Relaxed structures: Ga2AlP2Sb

One point defect at a time was put into strained Ga2AlP2Sb: Ga vacancy (next to 4 P); P vacancy (next to 4 Ga); P interstitial. The perfect cell has 30 atoms. Its lattice was held, and the atoms relaxed.

A neutral Ga vacancy (next to 4 P) in Ga2AlP2Sb (Imm2), under -2.25% of biaxial strain in the (001) plane ({001} on the underlying tetragonal axes), 30-atom cell, relaxed in PBEsol:
29
Lattice="-7.8407 3.9223 0 -3.9204 -7.8446 0 5.8805 1.9612 8.6899" pbc="T T T"
Ga -7.847 -3.87 0.055
Ga -7.835 3.87 0.055
P -7.839 -1.799 1.174
P -7.843 1.799 1.174
P -3.915 -5.88 1.34
P -3.92 -1.961 1.342
P -3.926 1.958 1.34
Ga -1.871 -5.902 2.549
Ga -5.97 1.98 2.549
Ga -5.962 -1.969 2.551
Ga -1.878 -1.953 2.551
Ga -1.96 1.961 2.647
Sb -1.984 -3.929 4.299
Sb -5.857 0.006 4.299
Sb 1.96 0 4.329
Sb -5.886 -3.9 4.352
Sb -1.955 -0.023 4.352
Al 0 -3.922 6.048
Al -3.91 -4.008 6.141
Al -3.931 0.085 6.141
Al 0.013 0.101 6.145
Al -3.933 3.821 6.145
P -3.92 -1.961 7.353
P -0.009 -1.95 7.357
P 3.93 1.95 7.357
P -3.769 1.953 7.53
P -0.152 1.969 7.53
Ga 2.007 -1.958 8.644
Ga 1.913 1.958 8.644

A neutral P vacancy (next to 4 Ga) in Ga2AlP2Sb (Imm2), under -2.25% of biaxial strain in the (001) plane ({001} on the underlying tetragonal axes), 30-atom cell, relaxed in PBEsol:
29
Lattice="-7.8407 3.9223 0 -3.9204 -7.8446 0 5.8805 1.9612 8.6899" pbc="T T T"
Ga -3.92 -3.922 0.045
Ga -8.053 -3.897 0.28
Ga -7.628 -0.026 0.28
P -3.847 -5.911 1.357
P -3.994 -1.934 1.357
P -3.922 1.888 1.427
P -7.839 2.035 1.427
Ga -9.405 -2.357 2.18
Ga -6.276 -1.566 2.18
Ga -2.02 -2.012 2.708
Ga -1.9 2.012 2.708
Ga -5.881 1.961 2.779
Sb -1.898 -4.231 4.092
Sb -5.943 -3.614 4.092
Sb -5.919 -0.041 4.426
Sb -1.96 0 4.358
Sb 1.999 0.041 4.426
Al -3.92 -3.922 5.843
Al -0.133 -3.851 6.062
Al -3.892 0.013 6.11
Al -0.028 -0.013 6.11
Al -3.787 3.851 6.062
P -3.916 -2.021 7.323
P -0.004 2.021 7.323
P 3.92 1.961 7.316
P -0.135 -1.921 7.53
P -3.785 1.921 7.53
Ga 1.937 -5.87 8.662
Ga 1.983 1.948 8.662

A neutral P interstitial in Ga2AlP2Sb (Imm2), under -2.25% of biaxial strain in the (001) plane ({001} on the underlying tetragonal axes), 30-atom cell, relaxed in PBEsol:
31
Lattice="-7.8407 3.9223 0 -3.9204 -7.8446 0 5.8805 1.9612 8.6899" pbc="T T T"
Ga -7.956 -0.005 0.028
Ga -4.02 0.094 0.004
Ga -4.008 -3.968 0.06
Ga -7.816 -3.846 0.144
P -3.913 -1.881 1.224
P -3.999 -5.98 1.343
P -7.933 -1.894 1.409
P -7.934 1.955 1.355
P -4.093 1.98 1.371
Ga -5.875 -1.839 2.47
Ga -2.123 1.669 2.547
Ga -2.056 -5.931 2.72
Ga -2.057 -1.964 2.671
Ga -6.014 1.88 2.73
Sb -5.248 -4.027 3.59
Sb 2.026 -0.061 4.348
Sb -2.214 -3.938 4.35
Sb -6.013 -0.116 4.364
Sb -2.035 -0.057 4.414
P -6.016 -3.026 5.647
Al 0.018 -0.04 6.011
Al -0.153 -3.935 6.053
Al -4.037 -0.094 6.07
Al -4.032 3.853 6.23
Al -4.045 -3.935 6.338
P -0.063 -1.974 7.39
P -4.036 1.849 7.415
P -0.097 1.853 7.415
P 3.777 2.008 7.421
P -3.839 -1.935 7.526
Ga 5.835 1.926 8.665
